Tetragonal FeCoInS2 from first principles

FeCoInS2 was modelled from Fe2TlS2 (I4/mmm) by replacing Tl by In, then making a 1 + 1 superlattice of Fe and Co (001) planes.

Quantum ESPRESSO relaxed the cell in PBEsol, with GBRV 1.5 ultrasoft PBEsol pseudopotentials, cutoffs of 50 Ry for the orbitals and 400 Ry for the density, and Gaussian smearing of 0.1 eV. That geometry also served for LDA (VASP). A copy was also relaxed with the machine-learned potential SevenNet-0.

Computing times, on virtual CPUs of a shared Intel Xeon server
Method | k-points | One run
PBEsol (Quantum ESPRESSO) | 9×9×3 | 7.7 min on 8 CPUs
LDA (VASP) | 9×9×3 | not given
SevenNet-0 | n/a | under 1 s on 1 CPU
PBEsol+DMFT (w2dynamics) | 10×10×4 | not given
One run is the wall time to compute the 10-atom cell from scratch, at fixed geometry with those k-points, plus any analysis of its bands, orbitals and charges, which differs between methods. DMFT's k-points and times are for primitive cells, which can have fewer atoms, and one run covers its bands and all the iterations of its loop.

A machine-learned potential finds that this structure, once disturbed, distorts and gains at least 5 meV per atom. The formation energy's elemental references include the S8 molecule. The spins were started parallel, and another order may lie lower.

The crystal is tetragonal (P4/nmm). Its primitive cell in POSCAR format:
FeCoInS2
1.0
3.6177 0 0
0 3.6177 0
0 0 12.6166
S Co Fe In
4 2 2 2
Direct
0 0 0.3461
0.5 0.5 0.8419
0.5 0.5 0.1539
0 0 0.6581
0 0.5 0.25
0.5 0 0.25
0.5 0 0.75
0 0.5 0.75
0 0 0.0061
0.5 0.5 0.4939

Method | Formation energy (eV/atom) | Spin moment per atom (μB) | Volume per atom (Å³) | Bulk modulus (GPa)
PBEsol | −0.402 | 0.18 | 16.51 | n/a
SevenNet-0 | −0.327 | n/a | 17.72 | 35
LDA | n/a | 0.16 | n/a | n/a

It has no band gap in PBEsol, and the states at the Fermi level are mainly Co d and Fe d. r2SCAN in the program GPAW has no result, as it didn't converge within the allowed steps. The hybrid HSE06 in the program VASP has no result, as it failed a test of convergence. Dynamical mean-field theory (PBEsol+DMFT in w2dynamics; U = 7.3 eV and J = 0.88 eV on Co d; U = 6.6 eV and J = 0.82 eV on Fe d; a static U of 3 eV on S p) describes the paramagnet at 600 K. Such results depend on U and J, and some true Mott insulators stay metals. The paramagnet is a Fermi liquid. It has a mass enhancement of 1.5 and no large unscreened d moment.

At 0 K, SevenNet-0 finds a vibration that is very soft or unstable.